Computed properties of Cs4Au2HCl (P2/m)

The starting structure is a calculated one from the Alexandria database (agm004826760).

How was it computed?
Our DFT code relaxed the cell in HSE06, with our DFT code's soft PAW datasets, plane waves to 420 eV, Gaussian smearing of 0.02 eV. That geometry also served for MS2 (GPAW). A copy was also relaxed with r2SCAN (our DFT code) and the machine-learned potential PET-OMat-S.

Computing times, on virtual CPUs of a shared AMD EPYC server
Method | k-points | One run
HSE06 (our DFT code) | 3×6×3 | 93 s on 2 CPUs
r2SCAN (our DFT code) | 3×6×3 | 54 s on 1 CPU
MS2 (GPAW) | 3×6×3 | not given
LMBJ (VASP) | 3×6×3 | not given
HISS (our DFT code) | 2×3×2 | 67 s on 1 CPU
PET-OMat-S | n/a | under 1 s on 1 CPU
One run is the wall time to compute the 8-atom cell from scratch, at fixed geometry with those k-points, plus any analysis of its bands, orbitals and charges, which differs between methods. Semilocal runs correct the energies, forces and stresses of HISS (our DFT code) for a coarse k-mesh, and a single run's time leaves them out.

Where are the atoms?
The crystal is monoclinic (P2/m). Its primitive cell in POSCAR format:
Cs4Au2HCl
1.0
8.6684 0 0.0004
0 5.0038 0
-2.8782 0 8.3297
H Cl Cs Au
1 1 4 2
Direct
0 0.5 0.5
0.5 0 0.5
0.2342 0 0.7245
0.7658 0 0.2755
0.2482 0.5 0.271
0.7518 0.5 0.729
0 0 0
0.5 0.5 0

What is known of its stability?
At 0 K, HSE06 finds no imaginary vibration at the zone centre, though PBEsol in our DFT code finds a vibration that is very soft or unstable.

What does the calculation predict?
Property | Method and value
Band gap (eV) | HSE06 gives 2.92, r2SCAN gives 2.41, MS2 gives 2.42
Formation energy (eV/atom) | HSE06 gives −0.677, r2SCAN gives −0.769, PET-OMat-S gives −0.728
Volume per atom (Å³) | HSE06 gives 45.16, r2SCAN gives 43.31, PET-OMat-S gives 45.38
Bulk modulus (GPa) | PET-OMat-S gives 9
Shear modulus (GPa) | PET-OMat-S gives 5
Debye temperature from elasticity (K) | PET-OMat-S gives 98

Local-orbital PBEsol in the program SIESTA disagrees on the volume per atom, giving 39.88 Å³.